HfRh4Zn2Si (P4/mmm)

HfRh4Zn2Si was modelled from HfRh4Zn2Ga (P4/mmm) by replacing Ga by Si.

How was it computed?
Our DFT code relaxed the cell in r2SCAN, with our DFT code's soft PAW datasets, plane waves to 500 eV, Gaussian smearing of 0.1 eV. A copy was also relaxed with the hybrid HSE06 (our DFT code) and PBEsol (our DFT code).

Computing times, on virtual CPUs of a shared AMD EPYC server
Method | k-points | One run
r2SCAN (our DFT code) | 8×8×6 | 44 s on 1 CPU
PBEsol (our DFT code) | 8×8×6 | 30 s on 1 CPU
TM (VASP) | 8×8×6 | not given
SCAN (VASP) | 8×8×6 | not given
HSE06 (our DFT code) | 7×7×5 | 52 s on 4 CPUs
PBEsol+DMFT (w2dynamics) | 10×10×6 | not given
One run is the wall time to compute the 8-atom cell from scratch, at fixed geometry with those k-points, plus any analysis of its bands, orbitals and charges, which differs between methods. DMFT's k-points and times are for primitive cells, which can have fewer atoms, and one run covers its bands and all the iterations of its loop.

The resistivity is only the part that phonons cause in a perfect, ordered crystal, by the Boltzmann equation with harmonic phonons and no thermal expansion. In tests, half of 74 compounds measured 1.1 to 2 times r2SCAN's value, or 1.2 to 2.1 times PBEsol's, in part from their defects. A quarter measured more, carbides often several times as much, and a few about a third less than was computed. Spin-orbit coupling is left out, and can matter with Hf: in tests with Ta, W, Re, Ir and Pt, leaving it out put the resistivity 4 to 36% low. The mean over directions is the inverse of the mean conductivity, and is near a polycrystal's value. HSE06 tends to make a metal's bands too wide and its moments too large, so a GGA is often nearer to measurement.

Where are the atoms?
The crystal is tetragonal (P4/mmm). Its primitive cell in extended XYZ format, in Å:
8
Lattice="4.1899 0 0 0 4.1899 0 0 0 6.3405" pbc="T T T"
Zn 0 0 3.17
Zn 2.095 2.095 0
Si 2.095 2.095 3.17
Rh 0 2.095 1.719
Rh 0 2.095 4.621
Rh 2.095 0 1.719
Rh 2.095 0 4.621
Hf 0 0 0

What does the calculation predict?
Property | r2SCAN | HSE06 | PBEsol
Formation energy (eV/atom) | −0.830 | −0.989 | −0.795
Volume per atom (Å³) | 13.91 | 13.89 | 13.75
Resistivity from phonons at 300 K (mean over directions), in μΩ cm | 15.25 | n/a | 15.74
Bulk modulus (GPa) | n/a | 215 | 219

It has no band gap in r2SCAN. It has none in HSE06 either. Dynamical mean-field theory (PBEsol+DMFT in w2dynamics; U = 4.5 eV and J = 0.67 eV on Rh d) describes the paramagnet at 600 K. Such results depend on U and J. The paramagnet is a Fermi liquid. It has a mass enhancement of 1.1 and no large unscreened d moment.

What is known of its stability?
At 0 K, r2SCAN finds no imaginary vibration in a supercell of 144 atoms.